Computed properties of LuCu2GaS4 (I-4)

LuCu2GaS4 was modelled from ScAg2GaS4 (I-4) by replacing Sc by Lu, then replacing Ag by Cu.

How was it computed?
We optimised the atoms and lattice with plane-wave HSE06 in our DFT code, keeping the symmetry. We then ran optB88-vdW+U (VASP; U = 4 eV on Cu d) on the result. For comparison we relaxed it with r2SCAN (our DFT code) and the machine-learned potential PET-OMat-S.

Computing times, on virtual CPUs of a shared AMD EPYC server
Method | k-points | One run
HSE06 (our DFT code) | 4×4×4 | 71 s on 2 CPUs
r2SCAN (our DFT code) | 6×6×6 | 63 s on 1 CPU
optB88-vdW+U (VASP) | 6×6×6 | not given
SCAN (VASP) | 6×6×6 | not given
MVS (VASP) | 6×6×6 | not given
DD-RSH-CAM (VASP) | 4×4×4 | not given
PET-OMat-S | n/a | under 1 s on 1 CPU
One run is the wall time to compute the 8-atom cell from scratch, at fixed geometry with those k-points, plus any analysis of its bands, orbitals and charges, which differs between methods. One run of DD-RSH-CAM (VASP) leaves out the run for its permittivity. Semilocal runs correct the energies, forces and stresses of HSE06 (our DFT code) for a coarse k-mesh, and a single run's time leaves them out.

The formation energy's elemental references include the S8 molecule.

Where are the atoms?
data_LuCu2GaS4
_symmetry_space_group_name_H-M 'I-4'
_symmetry_Int_Tables_number 82
_cell_length_a 5.454
_cell_length_b 5.454
_cell_length_c 11.236
_cell_angle_alpha 90
_cell_angle_beta 90
_cell_angle_gamma 90
loop_
_atom_site_label
_atom_site_fract_x
_atom_site_fract_y
_atom_site_fract_z
S1 0.2615 0.2727 0.3658
Lu1 0 0 0.5
Ga1 0 0.5 0.25
Cu1 0 0 0
Cu2 0.5 0 0.25

Lu has 4 S at 2.55 Å; Ga has 4 S at 2.29 Å; Cu has 4 S at 2.35 to 2.37 Å.

What does the calculation predict?
Band gap (eV): HSE06 gives 2.64, r2SCAN gives 1.74, optB88-vdW+U gives 1.75
Formation energy (eV/atom): HSE06 gives −1.046, r2SCAN gives −1.047, PET-OMat-S gives −0.880
Volume per atom (Å³): HSE06 gives 20.89, r2SCAN gives 20.38, PET-OMat-S gives 20.80
Bulk modulus (GPa): PET-OMat-S gives 72
Harmonic-mean electron mass (m_e): r2SCAN gives 0.293
Shear modulus (GPa): PET-OMat-S gives 18

In HSE06 the gap is direct.

What is known of its stability?
At 0 K, HSE06 finds no imaginary vibration at the zone centre.